Crystal record: W3NbC2Si2 (P3m1)

This crystal was modelled from W3TiC2Si2 (P3m1; itself made from TiNb3Al2C2 by substitution) by replacing Ti by Nb.

Method
PBEsol: plane-wave DFT (our DFT code), gave the structure
HSE06: hybrid DFT (our DFT code), at the PBEsol geometry
HSE12s+SOC: hybrid DFT (our DFT code), at the PBEsol geometry
PET-OMat-S: machine-learned potential, relaxed for itself

Computing times, on virtual CPUs of a shared AMD EPYC server
Method | k-points | One run
PBEsol (our DFT code) | 15×15×3 | 42 s on 1 CPU
r2SCAN (our DFT code) | 15×15×3 | 72 s on 1 CPU
MS0 (VASP) | 15×15×3 | not given
HSE06 (our DFT code) | 12×12×3 | 64 s on 6 CPUs
HSE12s+SOC (our DFT code) | 12×12×3 | 3.1 min on 16 CPUs
PET-OMat-S | n/a | under 1 s on 1 CPU
PBEsol+DMFT (w2dynamics) | 16×16×4 | not given
One run is the wall time to compute the 8-atom cell from scratch, at fixed geometry with those k-points, plus any analysis of its bands, orbitals and charges, which differs between methods. DMFT's k-points and times are for primitive cells, which can have fewer atoms, and one run covers its bands and all the iterations of its loop.

The formation energy's elemental references include diamond-cubic C. HSE06 tends to make a metal's bands too wide and its moments too large, so a GGA is often nearer to measurement. HSE12s+SOC tends to make a metal's bands too wide and its moments too large, so a GGA is often nearer to measurement. HSE12s is a refit of the screened hybrid HSE06, with more exact exchange of half the range. The density of states is a broadened average over interpolated bands, and can be 20% or more from the value at the Fermi level itself.

Structure
The crystal is trigonal (P3m1). Its primitive cell in POSCAR format:
W3NbC2Si2
1.0
3.1424 0 0
-1.5712 2.7214 0
0 0 12.0859
C Si Nb W
2 2 1 3
Direct
0.3333 0.6667 0.5055
0.3333 0.6667 0.9983
0 0 0.7512
0.6667 0.3333 0.2443
0 0 0.4051
0.6667 0.3333 0.5978
0.6667 0.3333 0.9059
0 0 0.092

Properties
Formation energy (eV/atom): PBEsol gives −0.172, PET-OMat-S gives −0.099
Volume per atom (Å³): PBEsol gives 12.92, PET-OMat-S gives 13.24
Bulk modulus (GPa): PBEsol gives 256, PET-OMat-S gives 225
Density of states at E_F (states/eV per atom): PBEsol gives 0.48, HSE06 gives 0.36, HSE12s+SOC gives 0.38
Shear modulus (GPa): PBEsol gives 107, PET-OMat-S gives 103
Debye temperature from elasticity (K): PBEsol gives 431, PET-OMat-S gives 423

It has no band gap in PBEsol. It has none in HSE06 or HSE12s+SOC either. MS0 in the program VASP disagrees on the formation energy, giving 0.090 eV/atom. Dynamical mean-field theory (PBEsol+DMFT in w2dynamics; U = 3 eV and J = 0.48 eV on Nb d) describes the paramagnet at 600 K. Such results depend on U and J. The paramagnet is a Fermi liquid. It has a mass enhancement of 1.0 and no large unscreened d moment.

Stability
At 0 K, PET-OMat-S finds no imaginary vibration in a supercell of 32 atoms.